Relaxed structures: HfTaNbC3

One point defect at a time was put into HfTaNbC3: Ta-on-Hf antisite; C interstitial; O interstitial. The perfect cell has 30 atoms. Its lattice was held, and the atoms relaxed.

A neutral Ta-on-Hf antisite in HfTaNbC3 (I4mm), 30-atom cell, relaxed in r2SCAN:
{"group": "I4", "cell": {"a": 7.156, "c": 13.55}, "sites": [["C", "2a", 0, 0, 0.2323], ["C", "2a", 0, 0, 0.5683], ["C", "2a", 0, 0, 0.9001], ["C", "8c", 0.0992, 0.2954, 0.0681], ["C", "8c", 0.1001, 0.3005, 0.3974], ["C", "8c", 0.1002, 0.3005, 0.7347], ["Hf", "8c", 0.0988, 0.3006, 0.566], ["Nb", "2a", 0, 0, 0.3991], ["Nb", "8c", 0.0999, 0.2995, 0.8999], ["Ta", "2a", 0, 0, 0.0652], ["Ta", "2a", 0, 0, 0.7348], ["Ta", "8c", 0.1, 0.2995, 0.2339]]}

A neutral Ta-on-Hf antisite in HfTaNbC3 (I4mm), 30-atom cell, relaxed in PBEsol:
{"group": "I4", "cell": {"a": 7.11, "c": 13.465}, "sites": [["C", "2a", 0, 0, 0.2324], ["C", "2a", 0, 0, 0.5679], ["C", "2a", 0, 0, 0.9001], ["C", "8c", 0.0993, 0.2955, 0.0678], ["C", "8c", 0.1001, 0.3005, 0.3976], ["C", "8c", 0.1001, 0.3005, 0.7348], ["Hf", "8c", 0.0987, 0.3007, 0.5661], ["Nb", "2a", 0, 0, 0.3992], ["Nb", "8c", 0.1002, 0.2997, 0.9001], ["Ta", "2a", 0, 0, 0.0654], ["Ta", "2a", 0, 0, 0.7346], ["Ta", "8c", 0.1002, 0.2997, 0.2337]]}

A neutral C interstitial in HfTaNbC3 (I4mm), 30-atom cell, relaxed in r2SCAN:
31
Lattice="-3.2003 -6.4007 0 6.4007 -3.2003 0 -1.6002 4.8005 6.7749" pbc="T T T"
Nb 3.2 -3.2 0.039
Nb 0.117 -3.225 0.056
Nb 6.284 -3.175 0.056
C 1.6 -6.401 0.57
Hf -1.6 -4.801 2.294
Hf 1.606 -4.844 2.271
C 0.019 -3.216 2.318
C 3.2 -3.2 2.294
Hf -1.585 -1.59 2.298
Hf 1.585 -1.61 2.298
Hf 4.795 -1.557 2.271
C -0.019 0.016 2.318
C -0.105 -6.402 2.383
C 3.306 -6.399 2.383
Ta -3.245 -3.202 4.508
Ta -0.012 -3.245 4.514
Ta 3.2 -3.2 4.497
Ta 0.012 0.044 4.514
Ta 3.245 0.002 4.508
C 1.589 -4.78 4.554
C -1.616 -1.603 4.551
C 1.616 -1.597 4.551
C -1.589 1.579 4.554
C 1.6 1.6 4.575
Nb -1.941 -1.629 6.695
Nb 1.941 -1.572 6.695
C -3.2 0 6.727
C 0.019 -2.978 6.751
C -0.019 -0.223 6.751
C 3.275 0.035 6.751
C -0.074 3.166 6.751

A neutral C interstitial in HfTaNbC3 (I4mm), 30-atom cell, relaxed in PBEsol:
31
Lattice="-3.1796 -6.3591 0 6.3591 -3.1796 0 -1.5898 4.7693 6.7326" pbc="T T T"
Nb 0.093 -3.204 0.049
Nb 3.18 -3.18 0.036
Nb 6.266 -3.155 0.049
C 1.59 -6.359 0.598
C -0.097 -6.362 2.347
C 3.276 -6.357 2.347
Hf -1.59 -4.769 2.275
Hf 1.595 -4.8 2.27
C 0.016 -3.193 2.297
C 3.18 -3.18 2.275
Hf -1.573 -1.58 2.274
Hf 1.573 -1.599 2.274
Hf 4.764 -1.559 2.27
C -0.016 0.014 2.297
C 1.58 -4.748 4.529
Ta -3.216 -3.187 4.484
Ta -0.012 -3.21 4.488
Ta 3.18 -3.18 4.47
C -1.603 -1.593 4.519
C 1.603 -1.586 4.519
Ta 0.012 0.031 4.488
Ta 3.216 0.008 4.484
C -1.58 1.568 4.529
C 1.59 1.59 4.544
C 0.013 -2.956 6.72
Nb -1.922 -1.623 6.656
Nb 1.922 -1.557 6.656
C -0.013 -0.223 6.72
C -3.18 0 6.686
C 3.255 0.042 6.71
C -0.076 3.137 6.71

A neutral O interstitial in HfTaNbC3 (I4mm), 30-atom cell, relaxed in r2SCAN:
31
Lattice="-3.2003 -6.4007 0 6.4007 -3.2003 0 -1.6002 4.8005 6.7749" pbc="T T T"
Nb 3.315 -6.462 0.01
C 4.831 -4.81 0.008
Nb 3.236 -3.255 0.017
Nb 0.031 -0.045 0.049
Nb 0.032 -3.105 0.098
Hf -1.568 -4.84 2.247
Hf 1.631 -4.839 2.208
C 3.223 -3.255 2.248
Hf 4.846 -1.59 2.23
C 0.057 -6.429 2.271
C 3.24 -6.424 2.282
C 0.046 -3.239 2.288
Hf -1.543 -1.624 2.271
Hf 1.691 -1.641 2.258
C 0.092 -0.051 2.257
O -1.542 0.673 4.12
C 1.62 -4.841 4.539
Ta -0.007 -3.307 4.526
Ta -3.107 -3.167 4.534
C 1.694 -1.682 4.543
C 1.595 1.585 4.541
Ta 3.026 -3.351 4.551
C -1.489 -1.691 4.563
Ta 0.272 -0.189 4.554
Ta 3.267 0.091 4.554
C -1.547 1.919 4.668
Nb -1.566 -1.583 6.733
C -3.127 -0.016 6.728
C 0.04 -0.014 6.712
C 0.048 -3.218 6.769
C 0.064 3.193 6.767

A neutral O interstitial in HfTaNbC3 (I4mm), 30-atom cell, relaxed in PBEsol:
31
Lattice="-3.1796 -6.3591 0 6.3591 -3.1796 0 -1.5898 4.7693 6.7326" pbc="T T T"
Nb 3.281 -6.411 0.014
C 4.804 -4.78 0.006
Nb 3.216 -3.226 0.016
Nb 0.035 -0.043 0.043
Nb 0.036 -3.106 0.101
Hf -1.557 -4.805 2.237
Hf 1.621 -4.805 2.205
C 3.204 -3.232 2.233
Hf 1.677 -1.63 2.246
Hf 4.816 -1.576 2.201
C 0.091 -0.05 2.24
C 0.054 -6.384 2.256
C 3.221 -6.378 2.266
C 0.046 -3.216 2.274
Hf -1.532 -1.616 2.253
O -1.529 0.657 4.063
C 1.605 -4.814 4.514
Ta 0.002 -3.275 4.498
Ta 3.017 -3.328 4.528
Ta -3.092 -3.143 4.507
C -1.486 -1.67 4.534
C 1.683 -1.669 4.518
Ta 0.27 -0.173 4.526
Ta 3.235 0.076 4.524
C 1.593 1.578 4.517
C -1.538 1.88 4.639
C 0.046 -3.197 6.722
Nb -1.553 -1.578 6.7
C -3.112 -0.015 6.694
C 0.042 -0.012 6.678
C 0.062 3.17 6.726
